BaCaGa2Bi2 (P2/m)

The starting structure is that of BaSi2 (P-3m1), with half of the Ba replaced by Ca and Si replaced by equal parts of Ga and Bi in one ordered arrangement.

Method
The geometry is from PBEsol (GPAW, 500 eV cutoff) under symmetry constraints. Values from the machine-learned potential PET-MAD-S 1.6 follow a separate relaxation.

Computing times, on virtual CPUs of a shared server
Method | k-points | One run
PBEsol (GPAW) | 8×8×4 | 3 min on 4 CPUs
PET-MAD-S 1.6 | n/a | under 1 s on 1 CPU
One run is the wall time to compute the 6-atom cell from scratch, at fixed geometry with those k-points, plus any analysis of its bands, orbitals and charges, which differs between methods.

The density of states is a broadened average over interpolated bands, and can be 20% or more from the value at the Fermi level itself. The k-mesh alone can make changes of about 3% in the density of states, so its trend here is hardly resolved.

Structure
The crystal is monoclinic (P2/m). Its primitive cell in POSCAR format:
BaCaGa2Bi2
1.0
4.5446 0 -0.008
0 4.4509 0
-0.3004 0 8.999
Ca Ga Ba Bi
1 2 1 2
Direct
0 0.5 0.5
0.6123 0 0.6293
0.3877 0 0.3707
0 0 0
0.4795 0.5 0.7953
0.5205 0.5 0.2047

Properties
Method | Formation energy (eV/atom) | Volume per atom (Å³) | Bulk modulus (GPa) | Density of states at E_F (states/eV per atom)
PBEsol | −0.549 | 30.34 | n/a | 0.36
PET-MAD-S 1.6 | −0.669 | 31.42 | 34 | n/a

It has no band gap in PBEsol.

Stability
At 0 K, PET-MAD-S 1.6 finds no imaginary vibration in a supercell of 48 atoms.